Relaxed structures: K3Cl2Br

Films of K3Cl2Br with (001) faces were cut to different thicknesses. Each has the bulk's composition, and bare surfaces. Indices refer to the conventional cell of the ordered crystal (Immm). On the cubic axes of the simpler crystal in which Cl and Br aren't told apart, (001) is of the type {110}. The in-plane lattice was held at the bulk's, and all atoms relaxed.

K3Cl2Br (Immm), relaxed in PBE (Quantum ESPRESSO):
{"group": "Immm", "cell": {"a": 4.578, "b": 6.5, "c": 13.761}, "sites": [["Br", "2d", 0, 0.5, 0], ["Cl", "4j", 0, 0.5, 0.334], ["K", "2a", 0, 0, 0], ["K", "4i", 0, 0, 0.3257]]}

The (001) surface of K3Cl2Br (Immm), 6.9 Å film, relaxed in PBE (Quantum ESPRESSO):
6
Lattice="6.5003 0 0 0 4.5783 0 0 0 17.8009" pbc="T T F"
K 0 0 6.645
Cl 3.25 0 6.679
Br 0 2.289 8.9
K 3.25 2.289 8.9
Cl 3.25 0 11.122
K 0 0 11.156

The (001) surface of K3Cl2Br (Immm), 13.8 Å film, relaxed in PBE (Quantum ESPRESSO):
12
Lattice="6.5003 0 0 0 4.5783 0 0 0 24.6889" pbc="T T F"
K 0 0 6.682
Cl 3.25 0 6.668
K 3.25 2.289 8.803
Br 0 2.289 8.907
Cl 3.25 0 11.18
K 0 0 11.348
K 3.25 2.289 13.341
Cl 0 2.289 13.509
Br 3.25 0 15.782
K 0 0 15.886
Cl 0 2.289 18.021
K 3.25 2.289 18.007

The (001) surface of K3Cl2Br (Immm), 20.7 Å film, relaxed in PBE (Quantum ESPRESSO):
18
Lattice="6.5003 0 0 0 4.5783 0 0 0 31.577" pbc="T T F"
K 0 0 6.67
Cl 3.25 0 6.665
K 3.25 2.289 8.805
Br 0 2.289 8.895
Cl 3.25 0 11.183
K 0 0 11.326
K 3.25 2.289 13.375
Cl 0 2.289 13.502
K 0 0 15.788
Br 3.25 0 15.788
Cl 0 2.289 18.075
K 3.25 2.289 18.202
K 0 0 20.251
Cl 3.25 0 20.394
Br 0 2.289 22.682
K 3.25 2.289 22.772
K 0 0 24.907
Cl 3.25 0 24.912
